Orthorhombic ScVNb2P2 from first principles

This crystal was derived from ScTaNb2P2 (Pmn21; itself made from ZrNbP by substitution) by replacing Ta by V.

Structure relaxed by PBEsol in the program VASP. Relaxed separately: the machine-learned potential PET-MAD-S 1.6.

Computing times, on virtual CPUs of a shared server
Method | k-points | One run
PBEsol (VASP) | 9×5×4 | 2.1 min on 6 CPUs
PET-MAD-S 1.6 | n/a | under 1 s on 1 CPU
One run is the wall time to compute the 12-atom cell from scratch, at fixed geometry with those k-points, plus any analysis of its bands, orbitals and charges, which differs between methods.

The density of states is a broadened average over interpolated bands, and can be 20% or more from the value at the Fermi level itself. The formation energy's elemental references include orthorhombic P.

The crystal is orthorhombic (Pmn21). Its primitive cell in fractional coordinates:
a, b, c = 3.401, 6.631, 8.196 Å; α, β, γ = 90°, 90°, 90°
P 0 0.0236 0.3467
P 0.5 0.9764 0.8467
P 0 0.4996 0.1431
P 0.5 0.5004 0.6431
Sc 0.5 0.7204 0.3351
Sc 0 0.2796 0.8351
Nb 0.5 0.6092 0.9401
Nb 0 0.8985 0.0595
Nb 0.5 0.1015 0.5595
Nb 0 0.3908 0.4401
V 0.5 0.2224 0.1756
V 0 0.7776 0.6756

Property | PBEsol | PET-MAD-S 1.6
Formation energy (eV/atom) | −0.902 | −0.923
Volume per atom (Å³) | 15.40 | 15.74
Bulk modulus (GPa) | n/a | 162
Density of states within 0.4 eV of E_F (states/eV per atom) | 0.60 | n/a

It has no band gap in PBEsol, and the states at the Fermi level are mainly V d and Nb d.

At 0 K, PET-MAD-S 1.6 finds no imaginary vibration in a supercell of 24 atoms.